LaYMn2O6 (P-3m1)

The starting structure is that of YMnO3 (P6_3/mmc), with 1/2 of the Y replaced by La in one ordered arrangement.

How was it computed?
We optimised the atoms and lattice with plane-wave PBEsol, keeping the symmetry. For comparison we relaxed it with the machine-learned potential SevenNet-l3i5.

Computing times, on virtual CPUs of a shared Intel Xeon (Granite Rapids) server
Method | k-points | One run
PBEsol | 10×10×3 | 2.1 min on 1 CPU
r2SCAN | 10×10×3 | 77 s on 4 CPUs
HSE06 | 6×6×2 | 2 min on 4 CPUs
SevenNet-l3i5 | n/a | under 1 s on 1 CPU
One run is the wall time to compute the 10-atom cell from scratch, at fixed geometry with those k-points, plus any analysis of its bands, orbitals and charges, which differs between methods.

A machine-learned potential finds that this structure, once disturbed, distorts and gains at least 8 meV per atom. PBEsol often misses the gap of magnetic compounds like this one. The formation energy's elemental references include antiferromagnetic fcc Mn. The spins were started parallel, and another order may lie lower.

Where are the atoms?
The crystal is trigonal, P-3m1 (No. 164), with a = 3.681 Å, c = 11.146 Å. Its sites are O 2d (1/3, 2/3, 0.4064), 2d (1/3, 2/3, 0.0769), 2c (0, 0, 0.2362); Mn 2d (1/3, 2/3, 0.2402); Y 1a (0, 0, 0); La 1b (0, 0, 1/2). La has 6 O at 2.37 Å; Y has 8 O at 2.29 to 2.63 Å; Mn has 5 O at 1.82 to 2.13 Å.

What does the calculation predict?
Property | PBEsol | SevenNet-l3i5
Formation energy (eV/atom) | −2.609 | n/a
Spin moment per atom (μB) | 0.80 | n/a
Volume per atom (Å³) | 13.08 | 13.79
Bulk modulus (GPa) | n/a | 144

It has no band gap in PBEsol.

What is known of its stability?
At 0 K, SevenNet-l3i5 finds it unstable, with imaginary vibration in a supercell of 40 atoms (down to 81i cm⁻¹).